Orthorhombic BaCaCdAg from first principles

BaCaCdAg was derived from BaCaAuAg (Amm2) by replacing Au by Cd.

How was it computed?
The geometry is from r2SCAN (500 eV cutoff) under symmetry constraints. Values from PBEsol follow a separate relaxation.

Computing times, on virtual CPUs of a shared AMD EPYC server
Method | k-points | One run
r2SCAN | 8×9×9 | 1.9 min on 1 CPU
PBEsol | 8×9×9 | 56 s on 1 CPU
r2SCAN+SOC | 8×9×9 | 3.1 min on 2 CPUs
HSE06 | 7×7×7 | 2.7 min on 4 CPUs
One run is the wall time to compute the 4-atom cell from scratch, at fixed geometry with those k-points, plus any analysis of its bands, orbitals and charges, which differs between methods.

The plasma energy is the unscreened one, from the bands' slopes on the Fermi surface, which was sampled on a fine grid of its own, and not on the k-mesh. It is not the plasmon's energy, which is shifted by transitions between bands. Among metals that have been measured, Drude fits to optical data mostly come within 10% of such values for simple and noble metals. They are up to about 40% lower for transition metals and their compounds, and lower still for strongly correlated ones. The mean over directions is a root mean square. The resistivity is only the part that phonons cause in a perfect, ordered crystal, by the Boltzmann equation with harmonic phonons and no thermal expansion. In tests, half of 74 compounds measured 1.1 to 2 times r2SCAN's value, or 1.2 to 2.1 times PBEsol's, in part from their defects. A quarter measured more, carbides often several times as much, and a few about a third less than was computed. The mean over directions is the inverse of the mean conductivity, and is near a polycrystal's value.

What does the calculation predict?
Formation energy (eV/atom): r2SCAN gives −0.271, PBEsol gives −0.252
Volume per atom (Å³): r2SCAN gives 33.87, PBEsol gives 32.06
Resistivity from phonons at 300 K (mean over directions), in μΩ cm: r2SCAN gives 36.1, PBEsol gives 32.5
Drude plasma energy (mean over directions), in eV: r2SCAN gives 3.47, PBEsol gives 3.44

It has no band gap in r2SCAN. It has none in HSE06 either.

What is known of its stability?
At 0 K, r2SCAN finds no imaginary vibration in a supercell of 108 atoms.

Where are the atoms?
The crystal is orthorhombic (Amm2). Its primitive cell in fractional coordinates:
a, b, c = 4.852, 6.696, 6.696 Å; α, β, γ = 38.52°, 90°, 90°
Ca 0.5 0.723 0.723
Ag 0.5 0.4085 0.4085
Ba 0 0.0031 0.0031
Cd 0 0.2824 0.2824